Relaxed structures: WMo3N4

In WMo3N4, one W atom in 4 was replaced by Sb, Ta or Bi. All runs used one cell of 32 atoms, in which the atoms and the lattice relaxed.

Sb substituting for W in WMo3N4 (P-3m1), 1 in 4, relaxed in PBE (VASP):
{"group": "P-3m1", "cell": {"a": 5.746, "c": 11.65}, "sites": [["Mo", "1a", 0, 0, 0], ["Mo", "2c", 0, 0, 0.2444], ["Mo", "3e", 0, 0.5, 0], ["Mo", "6i", 0.0023, 0.5011, 0.2437], ["N", "2d", "1/3", "2/3", 0.6315], ["N", "2d", "1/3", "2/3", 0.8726], ["N", "6i", 0.1666, 0.3332, 0.1257], ["N", "6i", 0.1746, 0.3491, 0.3567], ["Sb", "1b", 0, 0, 0.5], ["W", "3f", 0, 0.5, 0.5]]}

Ta substituting for W in WMo3N4 (P-3m1), 1 in 4, relaxed in PBE (VASP):
{"group": "P-3m1", "cell": {"a": 5.726, "c": 11.483}, "sites": [["Mo", "1a", 0, 0, 0], ["Mo", "2c", 0, 0, 0.2481], ["Mo", "3e", 0, 0.5, 0], ["Mo", "6i", 0.0001, 0.5, 0.2483], ["N", "2d", "1/3", "2/3", 0.629], ["N", "2d", "1/3", "2/3", 0.8711], ["N", "6i", 0.1668, 0.3337, 0.1284], ["N", "6i", 0.1671, 0.3341, 0.3699], ["Ta", "1b", 0, 0, 0.5], ["W", "3f", 0, 0.5, 0.5]]}

Bi substituting for W in WMo3N4 (P-3m1), 1 in 4, relaxed in PBE (VASP):
{"group": "P-3m1", "cell": {"a": 5.771, "c": 11.66}, "sites": [["Bi", "1b", 0, 0, 0.5], ["Mo", "1a", 0, 0, 0], ["Mo", "2c", 0, 0, 0.2428], ["Mo", "3e", 0, 0.5, 0], ["Mo", "6i", 0.0025, 0.5012, 0.2431], ["N", "2d", "1/3", "2/3", 0.6315], ["N", "2d", "1/3", "2/3", 0.8728], ["N", "6i", 0.1667, 0.3333, 0.125], ["N", "6i", 0.176, 0.3521, 0.3548], ["W", "3f", 0, 0.5, 0.5]]}
